Relaxed structures: MgLu

The outermost plane of Lu on both faces of a (11-20) film of MgLu was replaced by Sc, Y or Gd. The film has 12 atoms in its cell. They relaxed, at the in-plane lattice that an earlier step gave it.

A (11-20) film of MgLu, about 10 Å thick, relaxed in PBEsol (VASP):
12
Lattice="5.5094 0 0 0 5.6807 0 0 0 21.1625" pbc="T T F"
Lu 0 2.945 6.443
Mg 2.755 0.797 6.508
Lu 0 0.07 8.134
Mg 2.755 3.724 8.105
Lu 0 2.878 9.68
Mg 2.755 0.948 9.786
Mg 2.755 3.788 11.377
Lu 0 0.038 11.482
Lu 0 2.91 13.029
Mg 2.755 0.883 13.058
Lu 0 0.105 14.719
Mg 2.755 3.637 14.655

A (11-20) film of MgLu, about 10 Å thick, with Sc for the outermost Lu, relaxed in PBEsol (VASP):
12
Lattice="5.5094 0 0 0 5.6807 0 0 0 21.2745" pbc="T T F"
Sc 0 2.889 6.613
Mg 2.755 0.95 6.681
Mg 2.755 3.749 8.106
Lu 0 0.02 8.206
Lu 0 2.835 9.707
Mg 2.755 0.918 9.878
Mg 2.755 3.758 11.397
Lu 0 5.675 11.568
Lu 0 2.861 13.069
Mg 2.755 0.909 13.168
Mg 2.755 3.791 14.594
Sc 0 0.049 14.662

A (11-20) film of MgLu, about 10 Å thick, with Y for the outermost Lu, relaxed in PBEsol (VASP):
12
Lattice="5.5094 0 0 0 5.6807 0 0 0 21.2745" pbc="T T F"
Y 0 2.998 6.395
Mg 2.755 0.788 6.554
Mg 2.755 3.692 8.127
Lu 0 0.074 8.206
Lu 0 2.87 9.72
Mg 2.755 0.938 9.867
Mg 2.755 3.779 11.407
Lu 0 0.03 11.554
Mg 2.755 0.852 13.147
Lu 0 2.915 13.068
Mg 2.755 3.628 14.721
Y 0 0.158 14.879
